Relaxed structures: PbSnSSe

Films of PbSnSSe with (11-20) faces were cut to different thicknesses. Each has the bulk's composition, and bare surfaces. The in-plane lattice was held at the bulk's, and all atoms relaxed.

PbSnSSe (R3m), relaxed in HSE06:
{"group": "R3m", "cell": {"a": 4.231, "c": 41.948}, "sites": [["Pb", "3a", 0, 0, 0.001], ["Pb", "3a", 0, 0, 0.7501], ["S", "3a", 0, 0, 0.3714], ["S", "3a", 0, 0, 0.6218], ["Se", "3a", 0, 0, 0.1242], ["Se", "3a", 0, 0, 0.8747], ["Sn", "3a", 0, 0, 0.2538], ["Sn", "3a", 0, 0, 0.503]]}

PbSnSSe (R3m), relaxed in r2SCAN+rVV10:
{"group": "R3m", "cell": {"a": 4.215, "c": 41.361}, "sites": [["Pb", "3a", 0, 0, 0.7486], ["Pb", "3a", 0, 0, 0.9995], ["S", "3a", 0, 0, 0.3727], ["S", "3a", 0, 0, 0.6232], ["Se", "3a", 0, 0, 0.1254], ["Se", "3a", 0, 0, 0.876], ["Sn", "3a", 0, 0, 0.2527], ["Sn", "3a", 0, 0, 0.5018]]}

The (11-20) surface of PbSnSSe (R3m), 4.2 Å film, relaxed in HSE06:
16
Lattice="14.0837 0.0051 0 -1.2759 7.223 0 0 0 15.0939" pbc="T T F"
Pb 13.43 3.478 6.429
Sn 3.164 1.456 6.49
Pb 9.53 5.558 6.478
Sn 5.687 7.149 6.54
Se 8.282 2.926 6.747
Se 4.514 4.576 6.79
S 12.231 1.078 7.046
S 0.795 6.307 7.059
S 1.433 2.695 8.035
S 11.593 4.689 8.047
Se 5.152 0.964 8.304
Se 7.644 6.538 8.346
Pb 10.168 1.946 8.616
Sn 6.325 3.537 8.554
Sn 2.526 5.067 8.604
Pb 12.792 7.09 8.665

The (11-20) surface of PbSnSSe (R3m), 4.2 Å film, relaxed in PBEsol:
16
Lattice="13.8958 -0.0009 0 -1.2619 7.1437 0 0 0 15.0939" pbc="T T F"
Sn 3.163 1.539 6.542
Pb -0.601 3.502 6.466
Pb 9.427 5.523 6.514
Sn 5.617 7.128 6.586
Se 8.14 2.814 6.695
Se 4.418 4.441 6.693
S 12.043 1.009 6.991
S 0.75 6.188 6.978
S 1.381 2.616 8.116
S 11.412 4.581 8.102
Se 5.049 0.869 8.401
Se 7.509 6.386 8.399
Sn 6.248 3.556 8.507
Pb 10.058 1.952 8.58
Sn 2.532 5.111 8.552
Pb -1.232 7.074 8.627

The (11-20) surface of PbSnSSe (R3m), 4.2 Å film, relaxed in r2SCAN:
16
Lattice="14.0721 -0.0002 0 -1.2776 7.2323 0 0 0 15.0939" pbc="T T F"
Pb 13.414 3.482 6.412
Sn 3.151 1.447 6.47
Pb 9.524 5.564 6.464
Sn 5.686 7.146 6.523
Se 8.279 2.932 6.754
Se 4.508 4.584 6.812
S 12.223 1.076 7.047
S 0.789 6.313 7.066
S 1.428 2.697 8.028
S 11.585 4.692 8.047
Se 5.147 0.968 8.282
Se 7.64 6.548 8.34
Pb 10.163 1.948 8.63
Sn 6.325 3.53 8.57
Sn 2.513 5.063 8.624
Pb 12.775 7.098 8.682

The (11-20) surface of PbSnSSe (R3m), 4.2 Å film, relaxed in r2SCAN+rVV10:
16
Lattice="13.9977 0.0012 0 -1.2701 7.1901 0 0 0 15.0939" pbc="T T F"
Pb 13.352 3.479 6.411
Sn 3.142 1.456 6.469
Pb 9.479 5.545 6.463
Sn 5.662 7.115 6.522
Se 8.229 2.899 6.749
Se 4.478 4.54 6.805
S 12.154 1.061 7.04
S 0.779 6.266 7.056
S 1.414 2.671 8.038
S 11.519 4.656 8.054
Se 5.113 0.945 8.289
Se 7.594 6.494 8.345
Pb 10.114 1.95 8.631
Sn 6.297 3.52 8.572
Sn 2.507 5.051 8.625
Pb 12.717 7.074 8.683

The (11-20) surface of PbSnSSe (R3m), 6.3 Å film, relaxed in HSE06:
24
Lattice="14.0837 0.0051 0 -1.2759 7.223 0 0 0 17.1877" pbc="T T F"
Se 8.361 2.958 6.535
Sn 5.587 7 6.547
S 12.303 1.145 6.605
Sn 3.004 1.504 6.607
Pb 13.414 3.386 6.608
Se 4.558 4.705 6.588
Pb 9.587 5.275 6.585
S 0.816 6.512 6.681
Pb 14.043 0.006 8.594
Se 5.067 0.91 8.594
Pb 10.274 1.844 8.594
S 1.339 2.664 8.594
Sn 6.452 3.65 8.594
S 11.588 4.51 8.594
Sn 2.553 5.44 8.594
Se 7.605 6.365 8.594
S 0.816 6.512 10.507
S 12.303 1.145 10.582
Sn 3.004 1.504 10.581
Pb 13.414 3.386 10.58
Se 4.558 4.705 10.6
Pb 9.587 5.275 10.602
Sn 5.587 7 10.641
Se 8.361 2.958 10.652

The (11-20) surface of PbSnSSe (R3m), 6.3 Å film, relaxed in PBEsol:
24
Lattice="13.8958 -0.0009 0 -1.2619 7.1437 0 0 0 17.1877" pbc="T T F"
S 12.12 1.097 6.615
Sn 2.973 1.518 6.617
Se 8.216 2.899 6.561
Pb 13.246 3.361 6.617
Se 4.481 4.629 6.623
Pb 9.483 5.231 6.613
Sn 5.524 6.957 6.56
S 0.802 6.415 6.7
Se 5.011 0.909 8.594
Pb 10.129 1.801 8.594
S 1.335 2.665 8.594
Sn 6.341 3.589 8.594
S 11.445 4.458 8.594
Sn 2.508 5.365 8.594
Se 7.497 6.293 8.594
Pb 12.598 7.134 8.594
S 0.802 6.415 10.488
S 12.12 1.097 10.572
Sn 2.973 1.518 10.571
Se 8.216 2.899 10.627
Pb 13.246 3.361 10.571
Se 4.481 4.629 10.565
Pb 9.483 5.231 10.575
Sn 5.524 6.957 10.627

The (11-20) surface of PbSnSSe (R3m), 6.3 Å film, relaxed in r2SCAN:
24
Lattice="14.0721 -0.0002 0 -1.2776 7.2323 0 0 0 17.1877" pbc="T T F"
Se 8.344 2.967 6.539
Sn 5.578 7.009 6.532
S 12.288 1.141 6.601
Sn 3.007 1.499 6.594
Pb 13.413 3.393 6.601
Se 4.543 4.706 6.598
Pb 9.586 5.291 6.583
S 0.812 6.509 6.686
Se 5.068 0.908 8.594
Pb 10.257 1.835 8.594
S 1.356 2.672 8.594
Sn 6.44 3.64 8.594
S 11.586 4.515 8.594
Sn 2.545 5.431 8.594
Se 7.586 6.377 8.594
Pb 12.747 7.225 8.594
S 0.812 6.509 10.501
S 12.288 1.141 10.586
Sn 3.007 1.499 10.594
Se 8.344 2.967 10.649
Pb 13.413 3.393 10.587
Se 4.543 4.706 10.589
Pb 9.586 5.291 10.605
Sn 5.578 7.009 10.656

The (11-20) surface of PbSnSSe (R3m), 6.3 Å film, relaxed in r2SCAN+rVV10:
24
Lattice="13.9977 0.0012 0 -1.2701 7.1901 0 0 0 17.1877" pbc="T T F"
Se 8.294 2.942 6.546
Sn 5.55 6.976 6.529
S 12.221 1.129 6.602
Sn 2.995 1.498 6.59
Pb 13.346 3.384 6.601
Se 4.516 4.668 6.61
Pb 9.538 5.27 6.588
S 0.81 6.462 6.69
Se 5.043 0.907 8.594
Pb 10.202 1.822 8.594
S 1.355 2.666 8.594
Sn 6.403 3.614 8.594
S 11.526 4.493 8.594
Sn 2.532 5.396 8.594
Se 7.538 6.343 8.594
Pb 12.682 7.186 8.594
S 0.81 6.462 10.498
S 12.221 1.129 10.586
Sn 2.995 1.498 10.597
Se 8.294 2.942 10.642
Pb 13.346 3.384 10.587
Se 4.516 4.668 10.578
Pb 9.538 5.27 10.6
Sn 5.55 6.976 10.659

The (11-20) surface of PbSnSSe (R3m), 8.4 Å film, relaxed in HSE06:
32
Lattice="14.0837 0.0051 0 -1.2759 7.223 0 0 0 19.2816" pbc="T T F"
Sn 3.076 1.482 6.292
Pb 13.375 3.478 6.308
Sn 5.697 7.084 6.327
Pb 9.611 5.462 6.362
Se 8.315 2.882 6.514
Se 4.48 4.591 6.503
S 12.268 1.042 6.789
S 0.751 6.356 6.776
S 1.387 2.75 7.905
Se 5.142 0.94 8.052
S 11.607 4.662 8.08
Se 7.671 6.456 8.186
Sn 6.336 3.549 8.288
Sn 2.537 5.212 8.337
Pb 10.195 1.903 8.429
Pb -1.262 7.198 8.498
Pb -0.624 3.587 10.783
Sn 3.175 1.6 10.945
Pb 9.557 5.515 10.852
Sn 5.698 7.161 10.994
Se 8.309 2.844 11.096
S 12.245 1.051 11.201
Se 4.504 4.552 11.23
S 0.749 6.362 11.376
S 1.389 2.744 12.505
S 11.63 4.653 12.492
Se 5.118 0.98 12.778
Se 7.677 6.493 12.768
Pb 10.249 1.851 12.92
Sn 6.335 3.472 12.954
Sn 2.438 5.093 12.99
Pb 12.737 7.089 12.973

The (11-20) surface of PbSnSSe (R3m), 8.4 Å film, relaxed in PBEsol:
32
Lattice="13.8958 -0.0009 0 -1.2619 7.1437 0 0 0 19.2816" pbc="T T F"
Sn 3.046 1.548 6.505
Se 8.197 2.777 6.538
Pb 13.243 3.473 6.461
Pb 9.498 5.395 6.471
Sn 5.606 7.045 6.491
Se 4.39 4.499 6.585
S 12.095 0.982 6.771
S 0.71 6.277 6.811
S 1.34 2.696 8.166
S 11.429 4.56 8.223
Se 5.055 0.892 8.308
Se 7.547 6.328 8.327
Sn 6.287 3.545 8.363
Sn 2.505 5.248 8.44
Pb 10.105 1.87 8.458
Pb 0.018 0.007 8.559
Pb -0.613 3.578 10.723
Sn 3.136 1.677 10.841
Pb 9.474 5.442 10.823
Sn 5.656 7.117 10.919
Se 8.178 2.756 10.955
Se 4.424 4.464 10.974
S 12.06 0.988 11.059
S 0.71 6.268 11.116
S 1.341 2.706 12.471
S 11.464 4.554 12.511
Se 5.021 0.927 12.697
Se 7.566 6.349 12.744
Pb 10.129 1.823 12.81
Sn 6.237 3.473 12.79
Sn 2.415 5.12 12.776
Pb 12.612 7.045 12.82

The (11-20) surface of PbSnSSe (R3m), 8.4 Å film, relaxed in r2SCAN:
32
Lattice="14.0721 -0.0002 0 -1.2776 7.2323 0 0 0 19.2816" pbc="T T F"
Sn 3.052 1.467 6.261
Pb 13.354 3.483 6.306
Sn 5.701 7.079 6.288
Pb 9.613 5.473 6.354
Se 8.312 2.893 6.532
Se 4.471 4.601 6.507
S 12.263 1.041 6.826
S 0.746 6.355 6.803
S 1.389 2.757 7.898
Se 5.14 0.945 7.998
S 11.598 4.67 8.1
Se 7.661 6.467 8.168
Sn 6.32 3.542 8.293
Sn 2.536 5.207 8.356
Pb 10.181 1.9 8.465
Pb -1.26 7.211 8.548
Pb -0.621 3.595 10.734
Pb 9.542 5.516 10.817
Sn 3.175 1.591 10.925
Sn 5.682 7.158 10.989
Se 8.299 2.85 11.114
S 12.237 1.054 11.182
Se 4.502 4.561 11.284
S 0.75 6.373 11.384
S 1.385 2.739 12.478
S 11.624 4.657 12.456
Se 7.673 6.509 12.749
Se 5.11 0.984 12.774
Pb 10.252 1.857 12.928
Sn 6.34 3.463 12.994
Sn 2.413 5.083 13.021
Pb 12.715 7.099 12.976

The (11-20) surface of PbSnSSe (R3m), 8.4 Å film, relaxed in r2SCAN+rVV10:
32
Lattice="13.9977 0.0012 0 -1.2701 7.1901 0 0 0 19.2816" pbc="T T F"
Sn 3.039 1.475 6.322
Pb 13.294 3.475 6.346
Sn 5.666 7.048 6.335
Pb 9.568 5.444 6.383
Se 8.263 2.857 6.568
Se 4.438 4.56 6.565
S 12.198 1.022 6.842
S 0.736 6.312 6.839
S 1.37 2.734 7.968
Se 5.108 0.926 8.072
S 11.529 4.633 8.14
Se 7.618 6.414 8.207
Sn 6.301 3.536 8.346
Sn 2.525 5.205 8.415
Pb 10.144 1.894 8.497
Pb -1.247 7.185 8.589
Pb -0.612 3.59 10.693
Pb 9.509 5.489 10.785
Sn 3.16 1.61 10.867
Sn 5.666 7.131 10.935
S 12.164 1.038 11.141
Se 8.253 2.819 11.075
Se 4.473 4.521 11.21
S 0.735 6.329 11.314
S 1.372 2.717 12.442
S 11.563 4.617 12.44
Se 5.073 0.965 12.717
Se 7.628 6.453 12.713
Pb 10.203 1.849 12.898
Sn 6.301 3.453 12.946
Pb 12.658 7.07 12.936
Sn 2.404 5.07 12.959

The (11-20) surface of PbSnSSe (R3m), 10.5 Å film, relaxed in HSE06:
40
Lattice="14.0837 0.0051 0 -1.2759 7.223 0 0 0 21.3754" pbc="T T F"
Se 8.335 2.881 6.473
Pb 13.4 3.397 6.516
Pb 9.623 5.288 6.501
Sn 5.588 6.998 6.517
S 12.282 1.048 6.615
Sn 2.975 1.495 6.562
Se 4.486 4.637 6.559
S 0.772 6.421 6.717
Se 5.06 0.902 8.425
Pb 10.276 1.86 8.44
S 1.306 2.687 8.362
Sn 6.427 3.622 8.407
S 11.602 4.526 8.392
Se 7.655 6.352 8.401
Pb 14.058 0.016 8.521
Sn 2.535 5.386 8.482
S 12.303 1.213 10.688
Sn 3.134 1.622 10.688
Se 8.391 2.959 10.688
Pb 13.446 3.521 10.688
Se 4.625 4.749 10.688
Pb 9.569 5.368 10.688
S 0.83 6.626 10.688
Sn 5.667 7.096 10.688
Pb 14.058 0.016 12.854
Pb 10.276 1.86 12.936
Sn 2.535 5.386 12.893
Se 5.06 0.902 12.951
S 1.306 2.687 13.014
Sn 6.427 3.622 12.968
S 11.602 4.526 12.984
Se 7.655 6.352 12.974
S 0.772 6.421 14.659
S 12.282 1.048 14.76
Sn 2.975 1.495 14.813
Se 4.486 4.637 14.817
Se 8.335 2.881 14.903
Pb 13.4 3.397 14.859
Pb 9.623 5.288 14.874
Sn 5.588 6.998 14.858

The (11-20) surface of PbSnSSe (R3m), 10.5 Å film, relaxed in PBEsol:
40
Lattice="13.8958 -0.0009 0 -1.2619 7.1437 0 0 0 21.3754" pbc="T T F"
Se 8.197 2.825 6.522
Sn 2.946 1.524 6.634
Pb 13.249 3.385 6.587
Se 4.414 4.569 6.61
Pb 9.508 5.245 6.558
Sn 5.533 6.952 6.572
S 12.116 1.019 6.65
S 0.756 6.346 6.759
Se 5.007 0.899 8.501
Pb 10.137 1.821 8.485
S 1.299 2.681 8.478
Sn 6.319 3.564 8.464
S 11.448 4.481 8.455
Sn 2.494 5.323 8.546
Se 7.555 6.277 8.47
Pb 13.872 0.001 8.573
S 12.099 1.141 10.688
Sn 3.071 1.636 10.688
Se 8.237 2.87 10.688
Pb 13.264 3.497 10.688
Se 4.522 4.635 10.688
Pb 9.476 5.306 10.688
S 0.806 6.486 10.688
Sn 5.61 7.031 10.688
Pb 13.872 0.001 12.803
Sn 2.494 5.323 12.829
Se 5.007 0.899 12.875
Pb 10.137 1.821 12.89
S 1.299 2.681 12.898
Sn 6.319 3.564 12.911
S 11.448 4.481 12.92
Se 7.555 6.277 12.906
S 0.756 6.346 14.617
S 12.116 1.019 14.725
Sn 2.946 1.524 14.741
Pb 13.249 3.385 14.788
Se 4.414 4.569 14.766
Pb 9.508 5.245 14.818
Sn 5.533 6.952 14.803
Se 8.197 2.825 14.853

The (11-20) surface of PbSnSSe (R3m), 10.5 Å film, relaxed in r2SCAN:
40
Lattice="14.0721 -0.0002 0 -1.2776 7.2323 0 0 0 21.3754" pbc="T T F"
Sn 2.969 1.487 6.541
Se 8.32 2.886 6.48
Pb 13.389 3.405 6.5
Pb 9.623 5.3 6.493
Sn 5.582 7.001 6.5
S 12.266 1.041 6.614
Se 4.474 4.637 6.569
S 0.764 6.415 6.724
S 1.311 2.696 8.347
Se 5.056 0.902 8.415
Pb 10.262 1.853 8.446
Sn 6.416 3.611 8.413
S 11.598 4.532 8.396
Se 7.644 6.36 8.396
Pb 14.04 0.007 8.53
Sn 2.525 5.376 8.488
S 12.291 1.221 10.688
Sn 3.149 1.623 10.688
Se 8.383 2.971 10.688
Pb -0.622 3.537 10.688
Se 4.615 4.758 10.688
Pb 9.572 5.387 10.688
S 0.827 6.638 10.688
Sn 5.666 7.108 10.688
Pb 14.04 0.007 12.846
Pb 10.262 1.853 12.93
Sn 2.525 5.376 12.887
Se 5.056 0.902 12.96
S 1.311 2.696 13.029
Sn 6.416 3.611 12.962
S 11.598 4.532 12.979
Se 7.644 6.36 12.979
S 0.764 6.415 14.652
S 12.266 1.041 14.761
Sn 2.969 1.487 14.834
Se 4.474 4.637 14.806
Se 8.32 2.886 14.896
Pb 13.389 3.405 14.875
Pb 9.623 5.3 14.882
Sn 5.582 7.001 14.875

The (11-20) surface of PbSnSSe (R3m), 10.5 Å film, relaxed in r2SCAN+rVV10:
40
Lattice="13.9977 0.0012 0 -1.2701 7.1901 0 0 0 21.3754" pbc="T T F"
Se 8.27 2.863 6.503
Pb 13.322 3.395 6.522
Pb 9.577 5.275 6.514
Sn 5.556 6.968 6.516
S 12.2 1.031 6.63
Sn 2.955 1.485 6.559
Se 4.445 4.601 6.595
S 0.759 6.37 6.744
Se 5.029 0.898 8.438
S 1.308 2.684 8.38
Sn 6.377 3.586 8.439
S 11.537 4.507 8.425
Se 7.601 6.323 8.421
Pb 10.207 1.839 8.468
Sn 2.512 5.343 8.515
Pb 13.967 0.009 8.553
S 12.217 1.209 10.688
Sn 3.125 1.635 10.688
Se 8.335 2.944 10.688
Pb -0.612 3.532 10.688
Se 4.591 4.718 10.688
Pb 9.54 5.363 10.688
S 0.82 6.593 10.688
Sn 5.648 7.078 10.688
Pb 13.967 0.009 12.822
Se 5.029 0.898 12.938
Pb 10.207 1.839 12.907
Sn 6.377 3.586 12.937
S 11.537 4.507 12.95
Sn 2.512 5.343 12.861
S 1.308 2.684 12.996
Se 7.601 6.323 12.955
S 0.759 6.37 14.631
S 12.2 1.031 14.746
Sn 2.955 1.485 14.816
Se 4.445 4.601 14.78
Se 8.27 2.863 14.873
Pb 13.322 3.395 14.853
Pb 9.577 5.275 14.861
Sn 5.556 6.968 14.859
